Relaxed structures: GaBNP

In GaBNP, every Ga atom was replaced by Al or In. Each began in the structure of GaBNP, and the atoms and the lattice relaxed within its symmetry.

GaBNP (C2/m), relaxed in r2SCAN+rVV10 (VASP):
{"group": "C2/m", "cell": {"a": 13.097, "b": 3.241, "c": 5.631, "beta": 113.24}, "sites": [["B", "4i", 0.131, 0.5, 0.7283], ["Ga", "4i", 0.1071, 0, 0.3002], ["N", "4i", 0.1418, 0.5, 0.4914], ["P", "4i", 0.1049, 0, 0.8821]]}

GaBNP (C2/m), relaxed in rev-vdW-DF2 (VASP):
{"group": "C2/m", "cell": {"a": 13.084, "b": 3.254, "c": 5.665, "beta": 113.19}, "sites": [["B", "4i", 0.1322, 0.5, 0.7308], ["Ga", "4i", 0.1071, 0, 0.3012], ["N", "4i", 0.1416, 0.5, 0.4932], ["P", "4i", 0.1056, 0, 0.8836]]}

GaBNP (C2/m), relaxed in vdW-DF2 (SIESTA):
{"group": "C2/m", "cell": {"a": 13.978, "b": 3.323, "c": 5.792, "beta": 112.64}, "sites": [["B", "4i", 0.1285, 0.5, 0.7312], ["Ga", "4i", 0.104, 0, 0.3009], ["N", "4i", 0.1383, 0.5, 0.4957], ["P", "4i", 0.1016, 0, 0.8819]]}

AlBNP (C2/m), relaxed in r2SCAN+rVV10 (VASP):
{"group": "C2/m", "cell": {"a": 12.465, "b": 3.215, "c": 5.579, "beta": 114.73}, "sites": [["Al", "4i", 0.1493, 0, 0.9704], ["B", "4i", 0.1327, 0.5, 0.5376], ["N", "4i", 0.1674, 0.5, 0.8178], ["P", "4i", 0.0931, 0, 0.3281]]}

AlBNP (C2/m), relaxed in rev-vdW-DF2 (VASP):
{"group": "C2/m", "cell": {"a": 12.484, "b": 3.229, "c": 5.606, "beta": 114.89}, "sites": [["Al", "4i", 0.148, 0, 0.9688], ["B", "4i", 0.1332, 0.5, 0.5374], ["N", "4i", 0.1669, 0.5, 0.8166], ["P", "4i", 0.093, 0, 0.3283]]}

InBNP (C2/m), relaxed in rev-vdW-DF2 (VASP):
{"group": "C2/m", "cell": {"a": 13.476, "b": 3.385, "c": 6.019, "beta": 114.68}, "sites": [["B", "4i", 0.132, 0.5, 0.7285], ["In", "4i", 0.1308, 0, 0.2998], ["N", "4i", 0.1622, 0.5, 0.5328], ["P", "4i", 0.0971, 0, 0.8527]]}

InBNP (C2/m), relaxed in vdW-DF2 (SIESTA):
{"group": "C2/m", "cell": {"a": 14.246, "b": 3.471, "c": 6.145, "beta": 113.54}, "sites": [["B", "4i", 0.1309, 0.5, 0.7283], ["In", "4i", 0.1284, 0, 0.2999], ["N", "4i", 0.1606, 0.5, 0.5335], ["P", "4i", 0.0946, 0, 0.8506]]}

AlBNP (C2/m), held on the lattice of GaBNP, relaxed in r2SCAN+rVV10 (VASP):
{"group": "C2/m", "cell": {"a": 13.096, "b": 3.241, "c": 5.631, "beta": 113.24}, "sites": [["Al", "4i", 0.1064, 0, 0.3052], ["B", "4i", 0.1292, 0.5, 0.7177], ["N", "4i", 0.1395, 0.5, 0.4783], ["P", "4i", 0.1055, 0, 0.8795]]}

AlBNP (C2/m), held on the lattice of GaBNP, relaxed in rev-vdW-DF2 (VASP):
{"group": "C2/m", "cell": {"a": 13.087, "b": 3.254, "c": 5.665, "beta": 113.19}, "sites": [["Al", "4i", 0.109, 0, 0.3068], ["B", "4i", 0.1304, 0.5, 0.7199], ["N", "4i", 0.1415, 0.5, 0.482], ["P", "4i", 0.1048, 0, 0.8784]]}
